Relaxed structures: Pb6SSe5

Hydrostatic pressure was applied to Pb6SSe5. The atoms and the lattice relaxed at each pressure.

Pb6SSe5 (C2/m), at 1 GPa, relaxed in PBE (VASP):
{"group": "C2/m", "cell": {"a": 7.523, "b": 13.033, "c": 7.524, "beta": 109.49}, "sites": [["Pb", "4i", 0.2444, 0.5, 0.2533], ["Pb", "8j", 0.2456, 0.3365, 0.7467], ["S", "2d", 0, 0.5, 0.5], ["Se", "2a", 0, 0, 0], ["Se", "4g", 0, 0.3308, 0], ["Se", "4h", 0, 0.1659, 0.5]]}

Pb6SSe5 (C2/m), at 2 GPa, relaxed in PBE (VASP):
{"group": "C2/m", "cell": {"a": 7.477, "b": 12.953, "c": 7.479, "beta": 109.49}, "sites": [["Pb", "4i", 0.2443, 0.5, 0.253], ["Pb", "8j", 0.2455, 0.3365, 0.7465], ["S", "2d", 0, 0.5, 0.5], ["Se", "2a", 0, 0, 0], ["Se", "4g", 0, 0.3305, 0], ["Se", "4h", 0, 0.1659, 0.5]]}

Pb6SSe5 (C2/m), at 4 GPa, relaxed in PBE (VASP):
{"group": "C2/m", "cell": {"a": 7.396, "b": 12.815, "c": 7.395, "beta": 109.51}, "sites": [["Pb", "4i", 0.2439, 0.5, 0.2525], ["Pb", "8j", 0.2453, 0.3366, 0.7462], ["S", "2d", 0, 0.5, 0.5], ["Se", "2a", 0, 0, 0], ["Se", "4g", 0, 0.3301, 0], ["Se", "4h", 0, 0.1657, 0.5]]}
